Relaxed structures: Pd2As

The amount of Ge in Pd2As was varied, by putting it in place of one As atom (site 1 of 2) in cells of 27 and 18 atoms. In each cell the atoms and the lattice relaxed.

Pd2As (P-62m), relaxed in AM05 (VASP):
{"group": "P-62m", "cell": {"a": 6.663, "c": 3.548}, "sites": [["As", "1b", 0, 0, 0.5], ["As", "2c", "1/3", "2/3", 0], ["Pd", "3f", 0, 0.7329, 0], ["Pd", "3g", 0, 0.3914, 0.5]]}

Ge substituting for As (site 1 of 2) in Pd2As (P-62m), 11.1% Ge, relaxed in r2SCAN (VASP):
{"group": "R3", "cell": {"a": 11.573, "c": 10.896}, "sites": [["As", "3a", 0, 0, 0.0006], ["As", "3a", 0, 0, 0.6688], ["As", "9b", 0, 0.3307, 0.4999], ["As", "9b", 0.0009, 0.6675, 0.6671], ["Ge", "3a", 0, 0, 0.3309], ["Pd", "9b", 0.0871, 0.5104, 0.6659], ["Pd", "9b", 0.0876, 0.5126, 0.9976], ["Pd", "9b", 0.0888, 0.2443, 0.6696], ["Pd", "9b", 0.1942, 0.1235, 0.4973], ["Pd", "9b", 0.1975, 0.1257, 0.1676], ["Pd", "9b", 0.1984, 0.7386, 0.5015]]}

Ge substituting for As (site 1 of 2) in Pd2As (P-62m), 11.1% Ge, relaxed in PBEsol (GPAW):
{"group": "R3", "cell": {"a": 11.691, "c": 10.405}, "sites": [["As", "3a", 0, 0, 0.3353], ["As", "3a", 0, 0, 0.667], ["As", "9b", 0.0004, 0.6659, 0.0005], ["As", "9b", 0.0022, 0.3354, 0.8331], ["Ge", "3a", 0, 0, 0.9984], ["Pd", "9b", 0.0894, 0.5146, 0.3326], ["Pd", "9b", 0.0902, 0.5163, 0.6643], ["Pd", "9b", 0.0904, 0.2419, 0.3359], ["Pd", "9b", 0.1984, 0.1245, 0.1643], ["Pd", "9b", 0.2008, 0.1257, 0.8341], ["Pd", "9b", 0.2016, 0.7425, 0.1682]]}

Ge substituting for As (site 1 of 2) in Pd2As (P-62m), 11.1% Ge, relaxed in AM05 (VASP):
{"group": "R3", "cell": {"a": 11.659, "c": 10.37}, "sites": [["As", "3a", 0, 0, 0.3355], ["As", "3a", 0, 0, 0.6673], ["As", "9b", 0.0002, 0.3313, 0.1664], ["As", "9b", 0.0004, 0.6659, 0.0003], ["Ge", "3a", 0, 0, 0.998], ["Pd", "9b", 0.0892, 0.5153, 0.6641], ["Pd", "9b", 0.0892, 0.514, 0.3329], ["Pd", "9b", 0.0901, 0.2421, 0.3359], ["Pd", "9b", 0.1983, 0.1248, 0.1642], ["Pd", "9b", 0.2011, 0.1261, 0.8341], ["Pd", "9b", 0.2015, 0.7421, 0.1684]]}

Ge substituting for As (site 1 of 2) in Pd2As (P-62m), 16.7% Ge, relaxed in r2SCAN (VASP):
{"group": "P-6", "cell": {"a": 6.688, "c": 7.232}, "sites": [["As", "1c", "1/3", "2/3", 0], ["As", "1d", "1/3", "2/3", 0.5], ["As", "1f", "2/3", "1/3", 0.5], ["As", "2g", 0, 0, 0.2497], ["Ge", "1e", "2/3", "1/3", 0], ["Pd", "3j", 0.0028, 0.7326, 0], ["Pd", "3k", 0.0032, 0.7346, 0.5], ["Pd", "6l", 0.3969, 0.0085, 0.2474]]}

Ge substituting for As (site 1 of 2) in Pd2As (P-62m), 16.7% Ge, relaxed in PBEsol (GPAW):
{"group": "P-6", "cell": {"a": 6.713, "c": 7.004}, "sites": [["As", "1c", "1/3", "2/3", 0], ["As", "1d", "1/3", "2/3", 0.5], ["As", "1f", "2/3", "1/3", 0.5], ["As", "2g", 0, 0, 0.249], ["Ge", "1e", "2/3", "1/3", 0], ["Pd", "3j", 0.0017, 0.7281, 0], ["Pd", "3k", 0.0026, 0.7315, 0.5], ["Pd", "6l", 0.3926, 0.0062, 0.2479]]}

Ge substituting for As (site 1 of 2) in Pd2As (P-62m), 16.7% Ge, relaxed in AM05 (VASP):
{"group": "P-6", "cell": {"a": 6.688, "c": 6.996}, "sites": [["As", "1c", "1/3", "2/3", 0], ["As", "1d", "1/3", "2/3", 0.5], ["As", "1f", "2/3", "1/3", 0.5], ["As", "2g", 0, 0, 0.2493], ["Ge", "1e", "2/3", "1/3", 0], ["Pd", "3j", 0.0025, 0.7303, 0], ["Pd", "3k", 0.0025, 0.7325, 0.5], ["Pd", "6l", 0.3932, 0.0062, 0.2481]]}
